Tetragonal SrAg2GaSi from first principles

This crystal was modelled from SrAg2GaGe (I4mm) by replacing Ge by Si.

Method
r2SCAN: meta-GGA DFT (our DFT code), gave the structure
HSE06: hybrid DFT (our DFT code), relaxed for itself

Computing times, on virtual CPUs of a shared AMD EPYC server
Method | k-points | One run
r2SCAN (our DFT code) | 8×8×8 | 39 s on 1 CPU
r2SCAN+D3(BJ)-ATM (our DFT code) | 8×8×8 | 35 s on 1 CPU
r2SCAN-L (VASP) | 8×8×8 | not given
HSE06 (our DFT code) | 7×7×7 | 77 s on 4 CPUs
HISS (our DFT code) | 7×7×7 | 82 s on 4 CPUs
One run is the wall time to compute the 5-atom cell from scratch, at fixed geometry with those k-points, plus any analysis of its bands, orbitals and charges, which differs between methods.

The plasma energy is the unscreened one, from the bands' slopes on the Fermi surface, which was sampled on a fine grid of its own, and not on the k-mesh. It is not the plasmon's energy, which is shifted by transitions between bands. Among metals that have been measured, Drude fits to optical data mostly come within 10% of such values for simple and noble metals. They are up to about 40% lower for transition metals and their compounds, and lower still for strongly correlated ones. The mean over directions is a root mean square. The resistivity is only the part that phonons cause in a perfect, ordered crystal, by the Boltzmann equation with harmonic phonons and no thermal expansion. In tests, half of 74 compounds measured 1.1 to 2 times r2SCAN's value, or 1.2 to 2.1 times PBEsol's, in part from their defects. A quarter measured more, carbides often several times as much, and a few about a third less than was computed. The mean over directions is the inverse of the mean conductivity, and is near a polycrystal's value. HSE06 tends to make a metal's bands too wide and its moments too large, so a GGA is often nearer to measurement.

Structure
The crystal is tetragonal (I4mm). Its primitive cell in fractional coordinates:
a, b, c = 4.492, 4.492, 6.089 Å; α, β, γ = 111.65°, 68.35°, 90°
Ga 0.3851 0.6149 0.2298
Si 0.619 0.381 0.762
Sr 0.9987 0.0013 0.0025
Ag 0.7431 0.7569 0.5138
Ag 0.2431 0.2569 0.5138

Properties
Property | r2SCAN | HSE06
Formation energy (eV/atom) | −0.322 | −0.281
Volume per atom (Å³) | 20.97 | 21.29
Resistivity from phonons at 300 K (mean over directions), in μΩ cm | 15.4 | n/a
Drude plasma energy (mean over directions), in eV | 5.49 | n/a

It has no band gap in r2SCAN. It has none in HSE06 or HISS either.

Stability
At 0 K, r2SCAN finds no imaginary vibration in a supercell of 135 atoms.